Relaxed structures: V3C2

Films of V3C2 with (0001) faces were cut to different thicknesses. Each has the bulk's composition, and bare surfaces. The in-plane lattice was held at the bulk's, and all atoms relaxed.

V3C2 (R-3c), relaxed in PBEsol:
{"group": "R-3c", "cell": {"a": 5.025, "c": 13.696}, "sites": [["C", "12c", 0, 0, 0.1577], ["V", "18e", 0, 0.3211, 0.75]]}

The (0001) surface of V3C2 (R-3c), 4.6 Å film, relaxed in r2SCAN:
10
Lattice="5.0606 0 0 -2.5303 4.3826 0 0 0 17.3205" pbc="T T F"
C 2.53 1.461 6.636
V 3.317 0.094 7.695
V 0.954 1.463 7.695
V 3.321 2.825 7.695
C 0 0 8.654
C 0 2.922 8.667
V 1.74 0.097 9.626
V 4.107 1.458 9.626
V 1.744 2.828 9.626
C 2.53 1.461 10.684

The (0001) surface of V3C2 (R-3c), 4.6 Å film, relaxed in PBEsol:
10
Lattice="5.0253 0 0 -2.5127 4.352 0 0 0 17.3205" pbc="T T F"
C 2.513 1.451 6.634
V 3.303 0.079 7.678
V 0.93 1.452 7.678
V 3.305 2.821 7.678
C 0 0 8.657
C 0 2.901 8.664
V 1.72 0.081 9.643
V 4.095 1.449 9.643
V 1.723 2.822 9.643
C 2.513 1.451 10.687

The (0001) surface of V3C2 (R-3c), 6.8 Å film, spin-polarized, relaxed in r2SCAN:
15
Lattice="5.0606 0 0 -2.5303 4.3826 0 0 0 19.6031" pbc="T T F"
C 2.53 1.461 6.639
V 3.388 0.041 7.565
V 0.872 1.428 7.565
V 3.331 2.913 7.565
C 0 2.922 8.517
C 0 0 8.692
V -0.816 1.508 9.802
V 1.632 2.922 9.802
V -0.816 4.335 9.802
C 2.53 1.461 10.911
C 0 2.922 11.086
V 3.403 0.033 12.038
V 0.858 1.419 12.038
V 3.331 2.93 12.038
C 0 0 12.964

The (0001) surface of V3C2 (R-3c), 6.8 Å film, spin-polarized, relaxed in PBEsol:
15
Lattice="5.0253 0 0 -2.5127 4.352 0 0 0 19.6031" pbc="T T F"
C 2.513 1.451 6.655
V 3.366 0.043 7.593
V 0.867 1.416 7.593
V 3.305 2.894 7.593
C 0 2.901 8.536
C 0 0 8.707
V -0.811 1.497 9.802
V 1.622 2.901 9.802
V -0.811 4.306 9.802
C 2.513 1.451 10.896
C 0 2.901 11.067
V 3.379 0.035 12.01
V 0.853 1.408 12.01
V 3.305 2.909 12.01
C 0 0 12.948

The (0001) surface of V3C2 (R-3c), 9.1 Å film, relaxed in r2SCAN:
20
Lattice="5.0606 0 0 -2.5303 4.3826 0 0 0 21.8858" pbc="T T F"
C 2.53 1.461 6.64
V 3.414 0.101 7.629
V 0.911 1.375 7.629
V 3.266 2.907 7.629
C 0 2.922 8.373
C 0 0 8.802
V -0.866 1.558 9.738
V 1.614 2.854 9.738
V -0.748 4.354 9.738
C 2.53 1.461 10.864
C 0 2.922 11.022
V 3.279 0.029 12.147
V 0.916 1.529 12.147
V 3.396 2.825 12.147
C 0 0 13.084
C 2.53 1.461 13.513
V -0.736 1.476 14.257
V 1.62 3.008 14.257
V -0.884 4.282 14.257
C 0 2.922 15.246

The (0001) surface of V3C2 (R-3c), 9.1 Å film, relaxed in PBEsol:
20
Lattice="5.0253 0 0 -2.5127 4.352 0 0 0 21.8858" pbc="T T F"
C 2.513 1.451 6.648
V 3.394 0.083 7.625
V 0.887 1.371 7.625
V 3.256 2.898 7.625
C 0 2.901 8.437
C 0 0 8.791
V -0.847 1.532 9.758
V 1.609 2.852 9.758
V -0.762 4.319 9.758
C 2.513 1.451 10.861
C 0 2.901 11.024
V 3.275 0.033 12.128
V 0.904 1.5 12.128
V 3.36 2.82 12.128
C 0 0 13.095
C 2.513 1.451 13.449
V -0.744 1.454 14.261
V 1.625 2.981 14.261
V -0.881 4.269 14.261
C 0 2.901 15.238
